Ti2WSi3C6 (P3m1)

This crystal was modelled from Hf2WSi3C6 (P3m1; itself made from SiC by substitution) by replacing Hf by Ti.

Method
We optimised the atoms and lattice with plane-wave r2SCAN in VASP, keeping the symmetry. We then ran the hybrid HSE06 (VASP) on the result. For comparison we relaxed it with PBEsol (Quantum ESPRESSO) and the machine-learned potential PET-OMat-S.

Computing times, on virtual CPUs of a shared AMD EPYC server
Method | k-points | One run
r2SCAN (VASP) | 12×12×2 | not given
r2SCAN (GPAW) | 12×12×2 | 4.4 min on 8 CPUs
PBEsol (Quantum ESPRESSO) | 12×12×2 | not given
TASK (VASP) | 12×12×2 | not given
SCAN (VASP) | 12×12×2 | not given
HSE06 (VASP) | 12×12×2 | not given
PET-OMat-S | n/a | under 1 s on 1 CPU
One run is the wall time to compute the 12-atom cell from scratch, at fixed geometry with those k-points, plus any analysis of its bands, orbitals and charges, which differs between methods. HSE06 (VASP) takes its exact exchange from every second k-point along each axis.

The formation energy's elemental references include diamond-cubic C. HSE06 tends to make a metal's bands too wide and its moments too large, so a GGA is often nearer to measurement. The density of states is a broadened average over interpolated bands, and can be 20% or more from the value at the Fermi level itself.

Structure
Trigonal, P3m1 (No. 156), with a = 3.186 Å, c = 15.950 Å
C 1a (0, 0, 0.8890), 1a (0, 0, 0.3774), 1b (1/3, 2/3, 0.7093), 1c (2/3, 1/3, 0.2006), 1c (2/3, 1/3, 0.5291), 1b (1/3, 2/3, 0.0448)
Si 1b (1/3, 2/3, 0.1666), 1a (0, 0, 0.4949), 1a (0, 0, 0.0084)
Ti 1c (2/3, 1/3, 0.3329), 1c (2/3, 1/3, 0.6610)
W 1b (1/3, 2/3, 0.8321)

Properties
Property | Method and value
Formation energy (eV/atom) | r2SCAN gives −0.117, PBEsol gives −0.005, PET-OMat-S gives −0.008
Volume per atom (Å³) | r2SCAN gives 11.68, PBEsol gives 11.55, PET-OMat-S gives 11.84
Bulk modulus (GPa) | PET-OMat-S gives 187
Density of states within 0.4 eV of E_F (states/eV per atom) | r2SCAN gives 0.21, HSE06 gives 0.15, PBEsol gives 0.24

It has no band gap in r2SCAN, and the states at the Fermi level are mainly W d and Ti d. It has none in HSE06 either.

Stability
At 0 K, PET-OMat-S finds no imaginary vibration in a supercell of 48 atoms.